Relaxed structures: GaAl3B2As6

In GaAl3B2As6, one As atom in 18 (site 6 of 6) was replaced by C, Sn or Te. All runs used one cell of 36 atoms, in which the atoms and the lattice relaxed.

GaAl3B2As6 (P3m1), relaxed in PBEsol:
{"group": "P3m1", "cell": {"a": 3.797, "c": 18.865}, "sites": [["Al", "1a", 0, 0, 0.494], ["Al", "1b", "1/3", "2/3", 0.315], ["Al", "1c", "2/3", "1/3", 0.6731], ["As", "1a", 0, 0, 0.3648], ["As", "1a", 0, 0, 0.8994], ["As", "1b", "1/3", "2/3", 0.1843], ["As", "1b", "1/3", "2/3", 0.7225], ["As", "1c", "2/3", "1/3", 0.0422], ["As", "1c", "2/3", "1/3", 0.5438], ["B", "1a", 0, 0, 0.0088], ["B", "1c", "2/3", "1/3", 0.1512], ["Ga", "1b", "1/3", "2/3", 0.8508]]}

C substituting for As (site 6 of 6) in GaAl3B2As6 (P3m1), 1 in 18, relaxed in r2SCAN:
{"group": "P31m", "cell": {"a": 6.524, "c": 18.681}, "sites": [["Al", "1a", 0, 0, 0.4964], ["Al", "2b", "1/3", "2/3", 0.4949], ["Al", "3c", 0, 0.3327, 0.3141], ["Al", "3c", 0, 0.6649, 0.677], ["As", "1a", 0, 0, 0.3655], ["As", "2b", "1/3", "2/3", 0.3646], ["As", "2b", "1/3", "2/3", 0.8963], ["As", "3c", 0, 0.3295, 0.7285], ["As", "3c", 0, 0.3333, 0.1821], ["As", "3c", 0, 0.665, 0.0371], ["As", "3c", 0, 0.665, 0.5463], ["B", "1a", 0, 0, 0.9875], ["B", "2b", "1/3", "2/3", 0.0054], ["B", "3c", 0, 0.6696, 0.1474], ["C", "1a", 0, 0, 0.9028], ["Ga", "3c", 0, 0.2842, 0.8594]]}

C substituting for As (site 6 of 6) in GaAl3B2As6 (P3m1), 1 in 18, relaxed in PBEsol:
{"group": "P31m", "cell": {"a": 6.486, "c": 18.715}, "sites": [["Al", "1a", 0, 0, 0.4956], ["Al", "2b", "1/3", "2/3", 0.4939], ["Al", "3c", 0, 0.3326, 0.3121], ["Al", "3c", 0, 0.665, 0.6773], ["As", "1a", 0, 0, 0.3653], ["As", "2b", "1/3", "2/3", 0.3641], ["As", "2b", "1/3", "2/3", 0.8969], ["As", "3c", 0, 0.3297, 0.7302], ["As", "3c", 0, 0.3336, 0.1805], ["As", "3c", 0, 0.6647, 0.5469], ["As", "3c", 0, 0.6657, 0.0367], ["B", "1a", 0, 0, 0.9889], ["B", "2b", "1/3", "2/3", 0.006], ["B", "3c", 0, 0.6694, 0.1468], ["C", "1a", 0, 0, 0.9042], ["Ga", "3c", 0, 0.283, 0.8608]]}

C substituting for As (site 6 of 6) in GaAl3B2As6 (P3m1), 1 in 18, relaxed in r2SCAN+D3(BJ):
{"group": "P31m", "cell": {"a": 6.492, "c": 18.611}, "sites": [["Al", "1a", 0, 0, 0.4963], ["Al", "2b", "1/3", "2/3", 0.4948], ["Al", "3c", 0, 0.3327, 0.3139], ["Al", "3c", 0, 0.6649, 0.6768], ["As", "1a", 0, 0, 0.3656], ["As", "2b", "1/3", "2/3", 0.3646], ["As", "2b", "1/3", "2/3", 0.8961], ["As", "3c", 0, 0.3296, 0.7286], ["As", "3c", 0, 0.3334, 0.1821], ["As", "3c", 0, 0.665, 0.5464], ["As", "3c", 0, 0.6654, 0.0371], ["B", "1a", 0, 0, 0.9879], ["B", "2b", "1/3", "2/3", 0.0055], ["B", "3c", 0, 0.6696, 0.1475], ["C", "1a", 0, 0, 0.9029], ["Ga", "3c", 0, 0.2841, 0.8593]]}

Sn substituting for As (site 6 of 6) in GaAl3B2As6 (P3m1), 1 in 18, relaxed in r2SCAN:
{"group": "P31m", "cell": {"a": 6.618, "c": 19.034}, "sites": [["Al", "1a", 0, 0, 0.4929], ["Al", "2b", "1/3", "2/3", 0.4938], ["Al", "3c", 0, 0.3334, 0.317], ["Al", "3c", 0, 0.6688, 0.6701], ["As", "1a", 0, 0, 0.3649], ["As", "2b", "1/3", "2/3", 0.3654], ["As", "2b", "1/3", "2/3", 0.8994], ["As", "3c", 0, 0.3329, 0.1875], ["As", "3c", 0, 0.337, 0.7182], ["As", "3c", 0, 0.6678, 0.5418], ["As", "3c", 0, 0.668, 0.0457], ["B", "1a", 0, 0, 0.0168], ["B", "2b", "1/3", "2/3", 0.0094], ["B", "3c", 0, 0.6633, 0.154], ["Ga", "3c", 0, 0.3455, 0.8454], ["Sn", "1a", 0, 0, 0.9003]]}

Sn substituting for As (site 6 of 6) in GaAl3B2As6 (P3m1), 1 in 18, relaxed in PBEsol:
{"group": "P31m", "cell": {"a": 6.586, "c": 19.046}, "sites": [["Al", "1a", 0, 0, 0.4921], ["Al", "2b", "1/3", "2/3", 0.4932], ["Al", "3c", 0, 0.3334, 0.3157], ["Al", "3c", 0, 0.6691, 0.6702], ["As", "1a", 0, 0, 0.3645], ["As", "2b", "1/3", "2/3", 0.365], ["As", "2b", "1/3", "2/3", 0.9006], ["As", "3c", 0, 0.3327, 0.1862], ["As", "3c", 0, 0.3372, 0.7192], ["As", "3c", 0, 0.6679, 0.542], ["As", "3c", 0, 0.668, 0.0457], ["B", "1a", 0, 0, 0.0178], ["B", "2b", "1/3", "2/3", 0.0102], ["B", "3c", 0, 0.6636, 0.1537], ["Ga", "3c", 0, 0.3454, 0.846], ["Sn", "1a", 0, 0, 0.9016]]}

Sn substituting for As (site 6 of 6) in GaAl3B2As6 (P3m1), 1 in 18, relaxed in r2SCAN+D3(BJ):
{"group": "P31m", "cell": {"a": 6.585, "c": 18.963}, "sites": [["Al", "1a", 0, 0, 0.4927], ["Al", "2b", "1/3", "2/3", 0.4937], ["Al", "3c", 0, 0.3334, 0.3169], ["Al", "3c", 0, 0.6689, 0.67], ["As", "1a", 0, 0, 0.3649], ["As", "2b", "1/3", "2/3", 0.3654], ["As", "2b", "1/3", "2/3", 0.8995], ["As", "3c", 0, 0.3328, 0.1875], ["As", "3c", 0, 0.337, 0.7183], ["As", "3c", 0, 0.6678, 0.0457], ["As", "3c", 0, 0.6678, 0.5418], ["B", "1a", 0, 0, 0.0169], ["B", "2b", "1/3", "2/3", 0.0096], ["B", "3c", 0, 0.6632, 0.1541], ["Ga", "3c", 0, 0.3457, 0.8453], ["Sn", "1a", 0, 0, 0.9004]]}

Te substituting for As (site 6 of 6) in GaAl3B2As6 (P3m1), 1 in 18, relaxed in r2SCAN:
{"group": "P31m", "cell": {"a": 6.638, "c": 18.936}, "sites": [["Al", "1a", 0, 0, 0.4929], ["Al", "2b", "1/3", "2/3", 0.4933], ["Al", "3c", 0, 0.3335, 0.3163], ["Al", "3c", 0, 0.6664, 0.6699], ["As", "1a", 0, 0, 0.3645], ["As", "2b", "1/3", "2/3", 0.3647], ["As", "2b", "1/3", "2/3", 0.9017], ["As", "3c", 0, 0.3332, 0.1863], ["As", "3c", 0, 0.3339, 0.7187], ["As", "3c", 0, 0.6655, 0.0451], ["As", "3c", 0, 0.6672, 0.5419], ["B", "1a", 0, 0, 0.0181], ["B", "2b", "1/3", "2/3", 0.0122], ["B", "3c", 0, 0.6654, 0.1541], ["Ga", "3c", 0, 0.3629, 0.8455], ["Te", "1a", 0, 0, 0.8975]]}

Te substituting for As (site 6 of 6) in GaAl3B2As6 (P3m1), 1 in 18, relaxed in PBEsol:
{"group": "P31m", "cell": {"a": 6.607, "c": 18.941}, "sites": [["Al", "1a", 0, 0, 0.4923], ["Al", "2b", "1/3", "2/3", 0.4927], ["Al", "3c", 0, 0.3335, 0.315], ["Al", "3c", 0, 0.6659, 0.67], ["As", "1a", 0, 0, 0.364], ["As", "2b", "1/3", "2/3", 0.3643], ["As", "2b", "1/3", "2/3", 0.9032], ["As", "3c", 0, 0.3332, 0.185], ["As", "3c", 0, 0.3335, 0.7196], ["As", "3c", 0, 0.6656, 0.0451], ["As", "3c", 0, 0.6672, 0.5421], ["B", "1a", 0, 0, 0.0183], ["B", "2b", "1/3", "2/3", 0.0131], ["B", "3c", 0, 0.6657, 0.1539], ["Ga", "3c", 0, 0.3635, 0.8461], ["Te", "1a", 0, 0, 0.8985]]}

Te substituting for As (site 6 of 6) in GaAl3B2As6 (P3m1), 1 in 18, relaxed in r2SCAN+D3(BJ):
{"group": "P31m", "cell": {"a": 6.606, "c": 18.862}, "sites": [["Al", "1a", 0, 0, 0.4928], ["Al", "2b", "1/3", "2/3", 0.4932], ["Al", "3c", 0, 0.3335, 0.3161], ["Al", "3c", 0, 0.6663, 0.6699], ["As", "1a", 0, 0, 0.3645], ["As", "2b", "1/3", "2/3", 0.3647], ["As", "2b", "1/3", "2/3", 0.9019], ["As", "3c", 0, 0.3332, 0.1862], ["As", "3c", 0, 0.3338, 0.7188], ["As", "3c", 0, 0.6655, 0.045], ["As", "3c", 0, 0.6672, 0.542], ["B", "1a", 0, 0, 0.0182], ["B", "2b", "1/3", "2/3", 0.0124], ["B", "3c", 0, 0.6655, 0.1542], ["Ga", "3c", 0, 0.363, 0.8454], ["Te", "1a", 0, 0, 0.8975]]}
